Cubic HfFe4Au from first principles

HfFe4Au was modelled from ZrFe4Au (F-43m) by replacing Zr by Hf.

The geometry is from r2SCAN (our DFT code, 500 eV cutoff) under symmetry constraints. Values from the hybrid HSE06 (our DFT code), PBEsol (our DFT code) and the machine-learned potential MACE-MPA-0 follow a separate relaxation.

Computing times, on virtual CPUs of a shared Intel Xeon server
Method | k-points | One run
r2SCAN (our DFT code) | 9×9×9 | 5.4 min on 1 CPU
PBEsol (our DFT code) | 9×9×9 | 2.3 min on 1 CPU
SCAN+rVV10 (VASP) | 9×9×9 | not given
r2SCAN+rVV10 (our DFT code) | 9×9×9 | 3.6 min on 2 CPUs
HISS (our DFT code) | 7×7×7 | 2.4 min on 8 CPUs
HSE06 (our DFT code) | 7×7×7 | 2.3 min on 8 CPUs
MACE-MPA-0 | n/a | under 1 s on 1 CPU
PBEsol+DMFT (w2dynamics) | 16×16×16 | not given
One run is the wall time to compute the 6-atom cell from scratch, at fixed geometry with those k-points, plus any analysis of its bands, orbitals and charges, which differs between methods. DMFT's k-points and times are for primitive cells, which can have fewer atoms, and one run covers its bands and all the iterations of its loop.

r2SCAN tends to overstate a metal's moments. HSE06 tends to make a metal's bands too wide and its moments too large, so a GGA is often nearer to measurement. The density of states is a broadened average over interpolated bands, and can be 20% or more from the value at the Fermi level itself. The spins were started parallel, and another order may lie lower.

Formation energy (eV/atom): r2SCAN gives −0.151, HSE06 gives −0.122, PBEsol gives −0.214, MACE-MPA-0 gives −0.184
Spin moment per atom (μB): r2SCAN gives 1.54, HSE06 gives 1.71, PBEsol gives 1.24
Volume per atom (Å³): r2SCAN gives 13.95, HSE06 gives 14.62, PBEsol gives 13.11, MACE-MPA-0 gives 13.91
Bulk modulus (GPa): PBEsol gives 192, MACE-MPA-0 gives 175
Density of states at E_F (states/eV per atom): r2SCAN gives 0.45, HSE06 gives 0.51, PBEsol gives 1.02
Shear modulus (GPa): PBEsol gives 100, MACE-MPA-0 gives 79

It has no band gap in r2SCAN. It has none in HISS or HSE06 either. Dynamical mean-field theory (PBEsol+DMFT in w2dynamics; U = 6.6 eV and J = 0.82 eV on Fe d) describes the paramagnet at 600 K. Such results depend on U and J. The paramagnet is a metal whose quasiparticles are damped, so its mass enhancement is rough. It has a mass enhancement of 3.7 and unscreened d moments of up to 1.6 μB.

At 0 K, r2SCAN finds no imaginary vibration at the zone centre.

The crystal is cubic (F-43m). Its primitive cell in extended XYZ format, in Å:
6
Lattice="-2.4551 -2.4551 3.4721 0 -4.9102 0 2.4551 -2.4551 3.4721" pbc="T T T"
Fe 0 -6.147 2.597
Fe 1.237 -4.91 4.347
Fe 0 -3.673 2.597
Fe -1.237 -4.91 4.347
Hf 0 0 0
Au 0 -7.365 5.208